Relaxed structures: ScCuSe2

In ScCuSe2, every Sc atom was replaced by Y, La or Lu. Each began in the structure of ScCuSe2, and the atoms and the lattice relaxed within its symmetry.

ScCuSe2 (C2/m), relaxed in r2SCAN (VASP):
{"group": "C2/m", "cell": {"a": 14.293, "b": 3.903, "c": 6.725, "beta": 117.36}, "sites": [["Cu", "4i", 0.0607, 0, 0.3964], ["Sc", "4i", 0.2431, 0.5, 0.7348], ["Se", "4i", 0.1266, 0.5, 0.2869], ["Se", "4i", 0.1302, 0, 0.8047]]}

ScCuSe2 (C2/m), relaxed in LDA (GPAW):
{"group": "C2/m", "cell": {"a": 13.901, "b": 3.821, "c": 6.519, "beta": 117.44}, "sites": [["Cu", "4i", 0.0657, 0, 0.4], ["Sc", "4i", 0.2407, 0.5, 0.7303], ["Se", "4i", 0.124, 0.5, 0.274], ["Se", "4i", 0.1276, 0, 0.8077]]}

YCuSe2 (C2/m), relaxed in r2SCAN (VASP):
{"group": "C2/m", "cell": {"a": 14.561, "b": 4.071, "c": 7.089, "beta": 117.97}, "sites": [["Cu", "4i", 0.0641, 0, 0.4059], ["Se", "4i", 0.1196, 0.5, 0.2943], ["Se", "4i", 0.1268, 0, 0.7957], ["Y", "4i", 0.2495, 0, 0.2548]]}

YCuSe2 (C2/m), relaxed in LDA (GPAW):
{"group": "C2/m", "cell": {"a": 14.209, "b": 3.98, "c": 6.854, "beta": 117.87}, "sites": [["Cu", "4i", 0.0687, 0, 0.4076], ["Se", "4i", 0.1169, 0.5, 0.2818], ["Se", "4i", 0.1232, 0, 0.7973], ["Y", "4i", 0.2474, 0.5, 0.7412]]}

LaCuSe2 (C2/m), relaxed in r2SCAN (VASP):
{"group": "C2/m", "cell": {"a": 14.85, "b": 4.237, "c": 7.67, "beta": 120.62}, "sites": [["Cu", "4i", 0.0642, 0, 0.4142], ["La", "4i", 0.2338, 0, 0.2379], ["Se", "4i", 0.113, 0.5, 0.3133], ["Se", "4i", 0.1295, 0, 0.7814]]}

LaCuSe2 (C2/m), relaxed in PBEsol (VASP):
{"group": "C2/m", "cell": {"a": 14.613, "b": 4.181, "c": 7.575, "beta": 120.42}, "sites": [["Cu", "4i", 0.0672, 0, 0.4197], ["La", "4i", 0.2347, 0, 0.2397], ["Se", "4i", 0.1121, 0.5, 0.312], ["Se", "4i", 0.1279, 0, 0.7839]]}

LuCuSe2 (C2/m), relaxed in r2SCAN (VASP):
{"group": "C2/m", "cell": {"a": 14.465, "b": 4.006, "c": 6.925, "beta": 117.45}, "sites": [["Cu", "4i", 0.0621, 0, 0.4012], ["Lu", "4i", 0.2465, 0.5, 0.7402], ["Se", "4i", 0.1225, 0.5, 0.2902], ["Se", "4i", 0.1279, 0, 0.8009]]}

LuCuSe2 (C2/m), relaxed in PBEsol (VASP):
{"group": "C2/m", "cell": {"a": 14.261, "b": 3.965, "c": 6.792, "beta": 117.3}, "sites": [["Cu", "4i", 0.0667, 0, 0.4053], ["Lu", "4i", 0.2439, 0.5, 0.7362], ["Se", "4i", 0.1202, 0.5, 0.2801], ["Se", "4i", 0.1251, 0, 0.8031]]}

LuCuSe2 (C2/m), relaxed in LDA (GPAW):
{"group": "C2/m", "cell": {"a": 14.092, "b": 3.92, "c": 6.699, "beta": 117.44}, "sites": [["Cu", "4i", 0.0672, 0, 0.4043], ["Lu", "4i", 0.2437, 0.5, 0.7358], ["Se", "4i", 0.1196, 0.5, 0.277], ["Se", "4i", 0.1246, 0, 0.8031]]}

YCuSe2 (C2/m), held on the lattice of ScCuSe2, relaxed in r2SCAN (VASP):
{"group": "C2/m", "cell": {"a": 14.292, "b": 3.903, "c": 6.725, "beta": 117.36}, "sites": [["Cu", "4i", 0.0668, 0, 0.4042], ["Se", "4i", 0.1155, 0.5, 0.2711], ["Se", "4i", 0.1215, 0, 0.8006], ["Y", "4i", 0.2451, 0.5, 0.7389]]}

YCuSe2 (C2/m), held on the lattice of ScCuSe2, relaxed in PBEsol (VASP):
{"group": "C2/m", "cell": {"a": 14.074, "b": 3.863, "c": 6.603, "beta": 117.32}, "sites": [["Cu", "4i", 0.0701, 0, 0.4069], ["Se", "4i", 0.113, 0.5, 0.2606], ["Se", "4i", 0.1194, 0, 0.8036], ["Y", "4i", 0.2429, 0.5, 0.7351]]}

YCuSe2 (C2/m), held on the lattice of ScCuSe2, relaxed in LDA (GPAW):
{"group": "C2/m", "cell": {"a": 13.9, "b": 3.822, "c": 6.519, "beta": 117.43}, "sites": [["Cu", "4i", 0.0706, 0, 0.4062], ["Se", "4i", 0.1121, 0.5, 0.2576], ["Se", "4i", 0.1191, 0, 0.8035], ["Y", "4i", 0.2428, 0.5, 0.7348]]}
